Relaxed structures: YCoNiB2

In YCoNiB2, every Y atom was replaced by Sc or La. Each began in the structure of YCoNiB2, and the atoms and the lattice relaxed within its symmetry.

YCoNiB2 (I-4m2), relaxed in PBEsol (our DFT code):
{"group": "I-4m2", "cell": {"a": 3.471, "c": 9.438}, "sites": [["B", "4e", 0, 0, 0.36], ["Co", "2c", 0, 0.5, 0.25], ["Ni", "2d", 0, 0.5, 0.75], ["Y", "2a", 0, 0, 0]]}

YCoNiB2 (I-4m2), relaxed in WC (GPAW):
{"group": "I-4m2", "cell": {"a": 3.48, "c": 9.41}, "sites": [["B", "4e", 0, 0, 0.3612], ["Co", "2c", 0, 0.5, 0.25], ["Ni", "2d", 0, 0.5, 0.75], ["Y", "2a", 0, 0, 0]]}

YCoNiB2 (I-4m2), relaxed in r2SCAN+rVV10 (our DFT code):
{"group": "I-4m2", "cell": {"a": 3.477, "c": 9.598}, "sites": [["B", "4e", 0, 0, 0.356], ["Co", "2c", 0, 0.5, 0.25], ["Ni", "2d", 0, 0.5, 0.75], ["Y", "2a", 0, 0, 0]]}

YCoNiB2 (I-4m2), relaxed in TM (VASP):
{"group": "I-4m2", "cell": {"a": 3.48, "c": 9.395}, "sites": [["B", "4e", 0, 0, 0.3625], ["Co", "2c", 0, 0.5, 0.25], ["Ni", "2d", 0, 0.5, 0.75], ["Y", "2a", 0, 0, 0]]}

YCoNiB2 (I-4m2), relaxed in HSE06 (our DFT code):
{"group": "I-4m2", "cell": {"a": 3.485, "c": 9.549}, "sites": [["B", "4e", 0, 0, 0.3539], ["Co", "2c", 0, 0.5, 0.25], ["Ni", "2d", 0, 0.5, 0.75], ["Y", "2a", 0, 0, 0]]}

YCoNiB2 (I-4m2), relaxed in AM05 (SIESTA):
{"group": "I-4m2", "cell": {"a": 3.484, "c": 9.221}, "sites": [["B", "4e", 0, 0, 0.3668], ["Co", "2c", 0, 0.5, 0.25], ["Ni", "2d", 0, 0.5, 0.75], ["Y", "2a", 0, 0, 0]]}

ScCoNiB2 (I-4m2), relaxed in PBEsol (our DFT code):
{"group": "I-4m2", "cell": {"a": 3.415, "c": 8.48}, "sites": [["B", "4e", 0, 0, 0.3877], ["Co", "2c", 0, 0.5, 0.25], ["Ni", "2d", 0, 0.5, 0.75], ["Sc", "2a", 0, 0, 0]]}

ScCoNiB2 (I-4m2), relaxed in WC (GPAW):
{"group": "I-4m2", "cell": {"a": 3.423, "c": 8.485}, "sites": [["B", "4e", 0, 0, 0.3884], ["Co", "2c", 0, 0.5, 0.25], ["Ni", "2d", 0, 0.5, 0.75], ["Sc", "2a", 0, 0, 0]]}

ScCoNiB2 (I-4m2), relaxed in r2SCAN+rVV10 (our DFT code):
{"group": "I-4m2", "cell": {"a": 3.426, "c": 8.503}, "sites": [["B", "4e", 0, 0, 0.3867], ["Co", "2c", 0, 0.5, 0.25], ["Ni", "2d", 0, 0.5, 0.75], ["Sc", "2a", 0, 0, 0]]}

ScCoNiB2 (I-4m2), relaxed in TM (VASP):
{"group": "I-4m2", "cell": {"a": 3.421, "c": 8.507}, "sites": [["B", "4e", 0, 0, 0.3886], ["Co", "2c", 0, 0.5, 0.25], ["Ni", "2d", 0, 0.5, 0.75], ["Sc", "2a", 0, 0, 0]]}

ScCoNiB2 (I-4m2), relaxed in HSE06 (our DFT code):
{"group": "I-4m2", "cell": {"a": 3.44, "c": 8.428}, "sites": [["B", "4e", 0, 0, 0.3843], ["Co", "2c", 0, 0.5, 0.25], ["Ni", "2d", 0, 0.5, 0.75], ["Sc", "2a", 0, 0, 0]]}

ScCoNiB2 (I-4m2), relaxed in AM05 (SIESTA):
{"group": "I-4m2", "cell": {"a": 3.414, "c": 8.505}, "sites": [["B", "4e", 0, 0, 0.388], ["Co", "2c", 0, 0.5, 0.25], ["Ni", "2d", 0, 0.5, 0.75], ["Sc", "2a", 0, 0, 0]]}

LaCoNiB2 (I-4m2), relaxed in PBEsol (our DFT code):
{"group": "I-4m2", "cell": {"a": 3.499, "c": 10.472}, "sites": [["B", "4e", 0, 0, 0.3409], ["Co", "2c", 0, 0.5, 0.25], ["La", "2a", 0, 0, 0], ["Ni", "2d", 0, 0.5, 0.75]]}

LaCoNiB2 (I-4m2), relaxed in WC (GPAW):
{"group": "I-4m2", "cell": {"a": 3.51, "c": 10.485}, "sites": [["B", "4e", 0, 0, 0.341], ["Co", "2c", 0, 0.5, 0.25], ["La", "2a", 0, 0, 0], ["Ni", "2d", 0, 0.5, 0.75]]}

LaCoNiB2 (I-4m2), relaxed in r2SCAN+rVV10 (our DFT code):
{"group": "I-4m2", "cell": {"a": 3.508, "c": 10.624}, "sites": [["B", "4e", 0, 0, 0.3388], ["Co", "2c", 0, 0.5, 0.25], ["La", "2a", 0, 0, 0], ["Ni", "2d", 0, 0.5, 0.75]]}

LaCoNiB2 (I-4m2), relaxed in HSE06 (our DFT code):
{"group": "I-4m2", "cell": {"a": 3.517, "c": 10.54}, "sites": [["B", "4e", 0, 0, 0.3365], ["Co", "2c", 0, 0.5, 0.25], ["La", "2a", 0, 0, 0], ["Ni", "2d", 0, 0.5, 0.75]]}

LaCoNiB2 (I-4m2), relaxed in AM05 (SIESTA):
{"group": "I-4m2", "cell": {"a": 3.51, "c": 10.378}, "sites": [["B", "4e", 0, 0, 0.3427], ["Co", "2c", 0, 0.5, 0.25], ["La", "2a", 0, 0, 0], ["Ni", "2d", 0, 0.5, 0.75]]}

ScCoNiB2 (I-4m2), held on the lattice of YCoNiB2, relaxed in r2SCAN (our DFT code):
{"group": "I-4m2", "cell": {"a": 3.482, "c": 9.659}, "sites": [["B", "4e", 0, 0, 0.3607], ["Co", "2c", 0, 0.5, 0.25], ["Ni", "2d", 0, 0.5, 0.75], ["Sc", "2a", 0, 0, 0]]}

ScCoNiB2 (I-4m2), held on the lattice of YCoNiB2, relaxed in PBEsol (our DFT code):
{"group": "I-4m2", "cell": {"a": 3.471, "c": 9.438}, "sites": [["B", "4e", 0, 0, 0.3678], ["Co", "2c", 0, 0.5, 0.25], ["Ni", "2d", 0, 0.5, 0.75], ["Sc", "2a", 0, 0, 0]]}

ScCoNiB2 (I-4m2), held on the lattice of YCoNiB2, relaxed in WC (GPAW):
{"group": "I-4m2", "cell": {"a": 3.48, "c": 9.409}, "sites": [["B", "4e", 0, 0, 0.3693], ["Co", "2c", 0, 0.5, 0.25], ["Ni", "2d", 0, 0.5, 0.75], ["Sc", "2a", 0, 0, 0]]}

ScCoNiB2 (I-4m2), held on the lattice of YCoNiB2, relaxed in r2SCAN+rVV10 (our DFT code):
{"group": "I-4m2", "cell": {"a": 3.477, "c": 9.598}, "sites": [["B", "4e", 0, 0, 0.3624], ["Co", "2c", 0, 0.5, 0.25], ["Ni", "2d", 0, 0.5, 0.75], ["Sc", "2a", 0, 0, 0]]}

ScCoNiB2 (I-4m2), held on the lattice of YCoNiB2, relaxed in HSE06 (our DFT code):
{"group": "I-4m2", "cell": {"a": 3.485, "c": 9.547}, "sites": [["B", "4e", 0, 0, 0.3593], ["Co", "2c", 0, 0.5, 0.25], ["Ni", "2d", 0, 0.5, 0.75], ["Sc", "2a", 0, 0, 0]]}

ScCoNiB2 (I-4m2), held on the lattice of YCoNiB2, relaxed in AM05 (SIESTA):
{"group": "I-4m2", "cell": {"a": 3.484, "c": 9.219}, "sites": [["B", "4e", 0, 0, 0.3762], ["Co", "2c", 0, 0.5, 0.25], ["Ni", "2d", 0, 0.5, 0.75], ["Sc", "2a", 0, 0, 0]]}
